Crystal record: WRh4 (I4/m)

WRh4 was built from CrRh4 (I4/m) by replacing Cr by W.

Our DFT code relaxed the cell in r2SCAN, with our DFT code's soft PAW datasets, plane waves to 500 eV, Gaussian smearing of 0.1 eV. A copy was also relaxed with PBEsol (our DFT code), the machine-learned potential PET-OMat-S and AM05 (VASP).

Computing times, on virtual CPUs of a shared AMD EPYC server
Method | k-points | One run
r2SCAN (our DFT code) | 10×10×10 | 55 s on 1 CPU
r2SCAN (VASP) | 10×10×10 | not given
PBEsol (our DFT code) | 10×10×10 | 32 s on 1 CPU
AM05 (VASP) | 10×10×10 | not given
r2SCAN (our DFT code, second run) | 10×10×10 | 38 s on 1 CPU
rMS-RPBEl (VASP) | 10×10×10 | not given
PET-OMat-S | n/a | under 1 s on 1 CPU
PBEsol+DMFT (w2dynamics) | 12×12×12 | not given
One run is the wall time to compute the 5-atom cell from scratch, at fixed geometry with those k-points, plus any analysis of its bands, orbitals and charges, which differs between methods. DMFT's k-points and times are for primitive cells, which can have fewer atoms, and one run covers its bands and all the iterations of its loop.

The density of states is a broadened average over interpolated bands, and can be 20% or more from the value at the Fermi level itself.

The crystal is tetragonal (I4/m). Its primitive cell in fractional coordinates:
a, b, c = 4.688, 4.688, 4.688 Å; α, β, γ = 99.69°, 99.69°, 131.55°
W 0 0 0
Rh 0.2024 0.3961 0.5986
Rh 0.7976 0.6039 0.4014
Rh 0.6039 0.2024 0.8063
Rh 0.3961 0.7976 0.1937

At 0 K, r2SCAN finds no imaginary vibration at the zone centre.

Property | Method and value
Formation energy (eV/atom) | r2SCAN gives −0.149, PBEsol gives −0.163, PET-OMat-S gives −0.153, AM05 gives −0.155
Volume per atom (Å³) | r2SCAN gives 14.06, PBEsol gives 13.87, PET-OMat-S gives 14.36, AM05 gives 13.70
Bulk modulus (GPa) | PBEsol gives 308, PET-OMat-S gives 254
Density of states at E_F (states/eV per atom) | r2SCAN gives 1.14, PBEsol gives 1.17, AM05 gives 1.15
Shear modulus (GPa) | PBEsol gives 156, PET-OMat-S gives 132
Debye temperature from elasticity (K) | PBEsol gives 457, PET-OMat-S gives 423
Highest phonon at Γ (cm⁻¹) | r2SCAN gives 224, PBEsol gives 228, PET-OMat-S gives 206

It has no band gap in r2SCAN, and the states at the Fermi level are mainly Rh d. The hybrid HSE06 in our DFT code has no result, as its electronic state failed the program's own checks. Dynamical mean-field theory (PBEsol+DMFT in w2dynamics; U = 4.5 eV and J = 0.67 eV on Rh d) describes the paramagnet at 600 K. Such results depend on U and J. The paramagnet is a Fermi liquid. It has a mass enhancement of 1.2 and no large unscreened d moment.